Relaxed structures: Cd2Zn2S3Te

Superlattices of Cd2Zn2S3Te and Mg2Zn2S3Te were built with (001) interfaces. Each has n planes of Cd and then n of Mg, and n was varied. Indices refer to the conventional cell of the ordered crystal (Pmm2). Each stands free: its atoms and lattice relaxed, so the two kinds of layer share one in-plane lattice. The two pure crystals are given unstrained, in the same structure.

MgCdZn2S3Te (Pmm2), 2 + 2 superlattice, relaxed in PBE (VASP):
{"group": "Pmm2", "cell": {"a": 4.091, "b": 4.136, "c": 23.225}, "sites": [["Cd", "1d", 0.5, 0.5, 0.2658], ["Cd", "1d", 0.5, 0.5, 0.9936], ["Mg", "1d", 0.5, 0.5, 0.4981], ["Mg", "1d", 0.5, 0.5, 0.7605], ["S", "1b", 0, 0.5, 0.4385], ["S", "1b", 0, 0.5, 0.927], ["S", "1c", 0.5, 0, 0.0591], ["S", "1c", 0.5, 0, 0.3312], ["S", "1c", 0.5, 0, 0.5565], ["S", "1c", 0.5, 0, 0.8194], ["Te", "1b", 0, 0.5, 0.1834], ["Te", "1b", 0, 0.5, 0.6815], ["Zn", "1a", 0, 0, 0.1141], ["Zn", "1a", 0, 0, 0.3854], ["Zn", "1a", 0, 0, 0.6118], ["Zn", "1a", 0, 0, 0.8741]]}

MgCdZn2S3Te (Pmm2), 3 + 3 superlattice, relaxed in PBE (VASP):
{"group": "Pmm2", "cell": {"a": 4.094, "b": 4.14, "c": 34.743}, "sites": [["Cd", "1d", 0.5, 0.5, 0.1789], ["Cd", "1d", 0.5, 0.5, 0.8378], ["Cd", "1d", 0.5, 0.5, 0.9973], ["Mg", "1d", 0.5, 0.5, 0.334], ["Mg", "1d", 0.5, 0.5, 0.5091], ["Mg", "1d", 0.5, 0.5, 0.6604], ["S", "1b", 0, 0.5, 0.2943], ["S", "1b", 0, 0.5, 0.6206], ["S", "1b", 0, 0.5, 0.9529], ["S", "1c", 0.5, 0, 0.041], ["S", "1c", 0.5, 0, 0.2226], ["S", "1c", 0.5, 0, 0.373], ["S", "1c", 0.5, 0, 0.5484], ["S", "1c", 0.5, 0, 0.6994], ["S", "1c", 0.5, 0, 0.8816], ["Te", "1b", 0, 0.5, 0.1239], ["Te", "1b", 0, 0.5, 0.4564], ["Te", "1b", 0, 0.5, 0.7828], ["Zn", "1a", 0, 0, 0.0776], ["Zn", "1a", 0, 0, 0.2588], ["Zn", "1a", 0, 0, 0.4099], ["Zn", "1a", 0, 0, 0.5849], ["Zn", "1a", 0, 0, 0.7365], ["Zn", "1a", 0, 0, 0.9177]]}
